Relaxed structures: GaBP2

Films of GaBP2 with (11-20) faces were cut to different thicknesses. Each has the bulk's composition, and bare surfaces. Indices refer to the conventional cell of the ordered crystal (R3m). On the cubic axes of the simpler crystal in which B and Ga aren't told apart, (11-20) is of the type {110}. The in-plane lattice was held at the bulk's, and all atoms relaxed.

The (11-20) surface of GaBP2 (R3m), 3.5 Å film, relaxed in LDA (VASP):
8
Lattice="6.1606 -0.0005 0 -1.9747 5.7101 0 0 0 14.7439" pbc="T T F"
P 0.723 3.554 6.127
P 5.167 0.942 6.699
B -0.778 2.817 7.047
Ga 1.225 5.534 7.162
Ga 2.213 2.679 7.582
B -1.765 5.672 7.697
P 4.18 3.797 8.045
P 1.711 0.699 8.617

The (11-20) surface of GaBP2 (R3m), 5.2 Å film, relaxed in LDA (VASP):
12
Lattice="6.1606 -0.0005 0 -1.9747 5.7101 0 0 0 16.4878" pbc="T T F"
P 0.796 3.388 6.139
P 5.297 0.884 6.649
Ga 1.232 5.566 6.683
B -0.769 2.787 7.068
B -0.016 0.05 8.244
P 1.788 0.741 8.244
Ga 1.892 3.036 8.244
P 4.211 3.753 8.244
B -0.769 2.787 9.42
P 5.297 0.884 9.839
Ga 1.232 5.566 9.805
P 0.796 3.388 10.349

The (11-20) surface of GaBP2 (R3m), 7.0 Å film, relaxed in LDA (VASP):
16
Lattice="6.1606 -0.0005 0 -1.9747 5.7101 0 0 0 18.2317" pbc="T T F"
P 0.783 3.411 6.031
P 5.32 0.853 6.678
Ga 1.255 5.533 6.788
B -0.762 2.795 6.977
Ga 2.015 2.949 8.004
P 4.252 3.699 8.241
B 6.139 0.039 8.325
P 1.808 0.704 8.316
B 5.151 2.894 9.907
P 0.821 3.559 9.916
P 5.239 0.844 9.99
Ga 3.003 0.094 10.227
B -1.749 5.65 11.255
Ga 2.243 2.678 11.444
P 4.333 3.708 11.553
P 1.77 0.556 12.2
